Relaxed structures: BaCu3O4

In BaCu3O4, every Cu atom was replaced by Mn, Fe or Co. Each began in the structure of BaCu3O4, and the atoms and the lattice relaxed within its symmetry.

BaCu3O4 (Cmmm), spin-polarized, relaxed in PBEsol (VASP):
{"group": "Cmmm", "cell": {"a": 5.477, "b": 10.961, "c": 3.924}, "sites": [["Ba", "2a", 0, 0, 0], ["Cu", "2c", 0, 0.5, 0.5], ["Cu", "4j", 0, 0.2471, 0.5], ["O", "8q", 0.2445, 0.3712, 0.5]]}

BaMn3O4 (Cmmm), held on the lattice of BaCu3O4, spin-polarized, relaxed in PBEsol (VASP):
{"group": "Cmmm", "cell": {"a": 5.477, "b": 10.961, "c": 3.924}, "sites": [["Ba", "2a", 0, 0, 0], ["Mn", "2c", 0, 0.5, 0.5], ["Mn", "4j", 0, 0.2483, 0.5], ["O", "8q", 0.2463, 0.3721, 0.5]]}
